Mg2Pt9Ir (P4/mmm)

Mg2Pt9Ir was derived from Mg2Pt9Ni (P4/mmm) by replacing Ni by Ir.

We optimised the atoms and lattice with plane-wave r2SCAN in our DFT code, keeping the symmetry. For comparison we relaxed it with the hybrid HSE06 (our DFT code) and PBEsol (our DFT code).

Computing times, on virtual CPUs of a shared AMD EPYC server
Method | k-points | One run
r2SCAN (our DFT code) | 8×8×3 | 2.1 min on 1 CPU
PBEsol (our DFT code) | 8×8×3 | 1.7 min on 1 CPU
TM (VASP) | 8×8×3 | not given
r2SCAN+rVV10 (our DFT code) | 8×8×3 | 70 s on 4 CPUs
HISS (our DFT code) | 8×8×3 | 71 s on 16 CPUs
HSE06 (our DFT code) | 8×8×3 | 78 s on 16 CPUs
One run is the wall time to compute the 12-atom cell from scratch, at fixed geometry with those k-points, plus any analysis of its bands, orbitals and charges, which differs between methods.

r2SCAN tends to overstate a metal's moments. HSE06 tends to make a metal's bands too wide and its moments too large, so a GGA is often nearer to measurement. The spins were started parallel, and another order may lie lower.

Method | Formation energy (eV/atom) | Spin moment per atom (μB) | Volume per atom (Å³) | Bulk modulus (GPa)
r2SCAN | −0.389 | 0.16 | 15.13 | 230
HSE06 | n/a | 0.33 | n/a | n/a
PBEsol | −0.349 | 0.07 | 14.91 | 239

It has no band gap in r2SCAN, and the states at the Fermi level are mainly Pt d. It has none in HISS or HSE06 either. With 11×11×4 k-points in place of 8×8×3, r2SCAN gives a spin moment per atom of 0.13 μB.

At 0 K, PBEsol finds no imaginary vibration at the zone centre.

The crystal is tetragonal (P4/mmm). Its primitive cell in JSON:
{"lattice_angstrom": [[3.9168, 0.0, 0.0], [0.0, 3.9168, 0.0], [0.0, 0.0, 11.8358]], "species": ["Mg", "Mg", "Ir", "Pt", "Pt", "Pt", "Pt", "Pt", "Pt", "Pt", "Pt", "Pt"], "fractional": [[0.0, 0.0, 0.3357], [0.0, 0.0, 0.6643], [0.0, 0.0, 0.0], [0.5, 0.5, 0.0], [0.0, 0.5, 0.5], [0.5, 0.0, 0.5], [0.5, 0.5, 0.3339], [0.5, 0.5, 0.6661], [0.0, 0.5, 0.166], [0.0, 0.5, 0.834], [0.5, 0.0, 0.166], [0.5, 0.0, 0.834]]}